Relaxed structures: Pt7Cu

In Pt7Cu, every Cu atom was replaced by Li or Sb. Each began in the structure of Pt7Cu, and the atoms and the lattice relaxed within its symmetry.

Pt7Cu (Fm-3m), relaxed in vdW-DF2 (SIESTA):
{"group": "Fm-3m", "cell": {"a": 8.159}, "sites": [["Cu", "4b", 0, 0, 0.5], ["Pt", "4a", 0, 0, 0], ["Pt", "24d", 0, 0.25, 0.25]]}

Pt7Sb (Fm-3m), relaxed in PBEsol (our DFT code):
{"group": "Fm-3m", "cell": {"a": 7.943}, "sites": [["Pt", "4a", 0, 0, 0], ["Pt", "24d", 0, 0.25, 0.25], ["Sb", "4b", 0, 0, 0.5]]}

Pt7Sb (Fm-3m), relaxed in vdW-DF2 (SIESTA):
{"group": "Fm-3m", "cell": {"a": 8.377}, "sites": [["Pt", "4a", 0, 0, 0], ["Pt", "24d", 0, 0.25, 0.25], ["Sb", "4b", 0, 0, 0.5]]}

Pt7Li (Fm-3m), held on the lattice of Pt7Cu, relaxed in PBEsol (our DFT code):
{"group": "Fm-3m", "cell": {"a": 7.763}, "sites": [["Li", "4b", 0, 0, 0.5], ["Pt", "4a", 0, 0, 0], ["Pt", "24d", 0, 0.25, 0.25]]}

Pt7Li (Fm-3m), held on the lattice of Pt7Cu, relaxed in PBE (Quantum ESPRESSO):
{"group": "Fm-3m", "cell": {"a": 7.857}, "sites": [["Li", "4b", 0, 0, 0.5], ["Pt", "4a", 0, 0, 0], ["Pt", "24d", 0, 0.25, 0.25]]}
